RbFeO6I (P312)

The starting structure is a calculated one, made by putting other elements into a structure from the Materials Project or the Crystallography Open Database and relaxing it with the learned potential PET-OMat.

HSE06: hybrid DFT (VASP), gave the structure
r2SCAN: meta-GGA DFT (VASP), relaxed for itself

Computing times, on virtual CPUs of a shared Intel Xeon server
Method | k-points | One run
HSE06 (VASP) | 4×4×3 | 13 min on 16 CPUs
r2SCAN (VASP) | 6×6×4 | 5.2 min on 1 CPU
SCAN (VASP) | 6×6×4 | 8 min on 1 CPU
HLE17 (VASP) | 6×6×4 | 7.7 min on 1 CPU
revPBE0 (VASP) | 3×3×2 | 2.4 min on 6 CPUs
One run is the wall time to compute the 9-atom cell from scratch, at fixed geometry with those k-points, plus any analysis of its bands, orbitals and charges, which differs between methods. Semilocal runs correct the energies, forces and stresses of HSE06 (VASP) for a coarse k-mesh, and a single run's time leaves them out.

Spin-orbit coupling is left out of the properties listed below, though the crystal holds I. The formation energy's elemental references include the I2 molecule. The HSE06 k-mesh is coarse, which can put its gap about 0.05 eV off. The spins were started parallel, and another order may lie lower.

The crystal is trigonal (P312). Its primitive cell in POSCAR format:
RbFeO6I
1.0
5.0052 0 0
-2.5026 4.3346 0
0 0 6.423
O Fe Rb I
6 1 1 1
Direct
0.3883 0.0012 0.6647
0.9988 0.3871 0.6647
0.6129 0.6117 0.6647
0.9988 0.6117 0.3353
0.6129 0.0012 0.3353
0.3883 0.3871 0.3353
0.3333 0.6667 0.5
0 0 0
0.6667 0.3333 0.5

Method | Band gap (eV) | Formation energy (eV/atom) | Spin moment per atom (μB) | Volume per atom (Å³)
HSE06 | 3.02 | −0.912 | 0.22 | 15.48
r2SCAN | 0.90 | −1.096 | 0.22 | 15.47

In VASP, PBEsol gives a formation energy of −1.078 eV/atom (while in GPAW it gives −0.926 eV/atom) and a volume per atom of 15.44 Å³ (while in GPAW it gives 15.76 Å³). The machine-learned potential MACE-MPA-0 disagrees on the volume per atom, giving 18.02 Å³. AM05+U in the program VASP disagrees on the spin moment per atom, giving 0.44 μB. PBEsol+DMFT in the program w2dynamics has no result, as its Monte Carlo chains stayed in different states.

At 0 K, the machine-learned potential MACE-MPA-0 finds no imaginary vibration in a supercell of 72 atoms.